Relaxed structures: Sc6Sn2O

In Sc6Sn2O, every O atom was replaced by C, N or S. Each began in the structure of Sc6Sn2O, and the atoms and the lattice relaxed within its symmetry.

Sc6Sn2O (P-3m1), relaxed in PBEsol (VASP):
{"group": "P-3m1", "cell": {"a": 6.266, "c": 5.093}, "sites": [["O", "1a", 0, 0, 0], ["Sc", "6i", 0.1671, 0.3341, 0.2443], ["Sn", "2d", "1/3", "2/3", 0.7428]]}

Sc6Sn2O (P-3m1), relaxed in BEEF-vdW (VASP):
{"group": "P-3m1", "cell": {"a": 6.352, "c": 5.164}, "sites": [["O", "1a", 0, 0, 0], ["Sc", "6i", 0.1672, 0.3344, 0.2461], ["Sn", "2d", "1/3", "2/3", 0.7435]]}

Sc6Sn2C (P-3m1), relaxed in PBEsol (VASP):
{"group": "P-3m1", "cell": {"a": 6.32, "c": 5.209}, "sites": [["C", "1a", 0, 0, 0], ["Sc", "6i", 0.1654, 0.3307, 0.2423], ["Sn", "2d", "1/3", "2/3", 0.7435]]}

Sc6Sn2C (P-3m1), relaxed in BEEF-vdW (VASP):
{"group": "P-3m1", "cell": {"a": 6.403, "c": 5.277}, "sites": [["C", "1a", 0, 0, 0], ["Sc", "6i", 0.1647, 0.3294, 0.2427], ["Sn", "2d", "1/3", "2/3", 0.7431]]}

Sc6Sn2N (P-3m1), relaxed in PBEsol (VASP):
{"group": "P-3m1", "cell": {"a": 6.275, "c": 5.141}, "sites": [["N", "1a", 0, 0, 0], ["Sc", "6i", 0.1649, 0.3299, 0.241], ["Sn", "2d", "1/3", "2/3", 0.7419]]}

Sc6Sn2N (P-3m1), relaxed in BEEF-vdW (VASP):
{"group": "P-3m1", "cell": {"a": 6.359, "c": 5.205}, "sites": [["N", "1a", 0, 0, 0], ["Sc", "6i", 0.1646, 0.3293, 0.2421], ["Sn", "2d", "1/3", "2/3", 0.7419]]}

Sc6Sn2S (P-3m1), relaxed in PBEsol (VASP):
{"group": "P-3m1", "cell": {"a": 6.472, "c": 5.256}, "sites": [["S", "1a", 0, 0, 0], ["Sc", "6i", 0.1776, 0.3553, 0.2631], ["Sn", "2d", "1/3", "2/3", 0.7584]]}

Sc6Sn2S (P-3m1), relaxed in BEEF-vdW (VASP):
{"group": "P-3m1", "cell": {"a": 6.547, "c": 5.359}, "sites": [["S", "1a", 0, 0, 0], ["Sc", "6i", 0.1775, 0.3549, 0.2658], ["Sn", "2d", "1/3", "2/3", 0.7589]]}

Sc6Sn2C (P-3m1), held on the lattice of Sc6Sn2O, relaxed in r2SCAN (VASP):
{"group": "P-3m1", "cell": {"a": 6.332, "c": 5.161}, "sites": [["C", "1a", 0, 0, 0], ["Sc", "6i", 0.1662, 0.3324, 0.2434], ["Sn", "2d", "1/3", "2/3", 0.7424]]}

Sc6Sn2C (P-3m1), held on the lattice of Sc6Sn2O, relaxed in PBEsol (VASP):
{"group": "P-3m1", "cell": {"a": 6.266, "c": 5.093}, "sites": [["C", "1a", 0, 0, 0], ["Sc", "6i", 0.1665, 0.333, 0.2437], ["Sn", "2d", "1/3", "2/3", 0.7443]]}

Sc6Sn2C (P-3m1), held on the lattice of Sc6Sn2O, relaxed in BEEF-vdW (VASP):
{"group": "P-3m1", "cell": {"a": 6.352, "c": 5.165}, "sites": [["C", "1a", 0, 0, 0], ["Sc", "6i", 0.1658, 0.3315, 0.2439], ["Sn", "2d", "1/3", "2/3", 0.7438]]}
